Relaxed structures: Mn2CuAl

Films of Mn2CuAl with (110) faces were cut to different thicknesses. Each has the bulk's composition, and bare surfaces. Indices refer to the conventional cell of the ordered crystal (Pmmm). On the tetragonal axes of the simpler crystal in which Al and Cu aren't told apart, (110) is of the type {101}. The in-plane lattice was held at the bulk's, and all atoms relaxed.

The (110) surface of Mn2CuAl (Pmmm), 4.3 Å film, spin-polarized, relaxed in PBEsol (VASP):
8
Lattice="4.4506 0 0 0 5.2125 0 0 0 15.1377" pbc="T T F"
Al 3.138 2.606 6.102
Cu 3.138 0 6.348
Mn 0.913 1.341 6.707
Mn 0.913 3.872 6.707
Mn 3.138 1.341 8.431
Mn 3.138 3.872 8.431
Cu 0.913 0 8.79
Al 0.913 2.606 9.035

The (110) surface of Mn2CuAl (Pmmm), 6.4 Å film, spin-polarized, relaxed in PBEsol (VASP):
12
Lattice="4.4506 0 0 0 5.2125 0 0 0 17.2755" pbc="T T F"
Al 2.839 2.606 6.344
Mn 0.603 1.299 6.492
Mn 0.603 3.914 6.492
Cu 2.821 0 6.576
Cu 1.217 0 8.638
Mn 3.443 1.305 8.638
Al 1.217 2.606 8.638
Mn 3.443 3.907 8.638
Cu 4.064 0 10.7
Mn 1.832 1.299 10.783
Mn 1.832 3.914 10.783
Al 4.047 2.606 10.931

The (110) surface of Mn2CuAl (Pmmm), 8.6 Å film, spin-polarized, relaxed in PBEsol (VASP):
16
Lattice="4.4506 0 0 0 5.2125 0 0 0 19.4132" pbc="T T F"
Al 2.755 2.606 6.375
Mn 0.511 1.295 6.542
Mn 0.511 3.918 6.542
Cu 2.73 0 6.585
Mn 3.408 1.293 8.642
Mn 3.408 3.919 8.642
Cu 1.181 0 8.664
Al 1.214 2.606 8.652
Cu 4.088 0 10.749
Mn 1.861 1.293 10.771
Al 4.055 2.606 10.761
Mn 1.861 3.919 10.771
Cu 2.539 0 12.828
Mn 0.307 1.295 12.871
Mn 0.307 3.918 12.871
Al 2.514 2.606 13.038
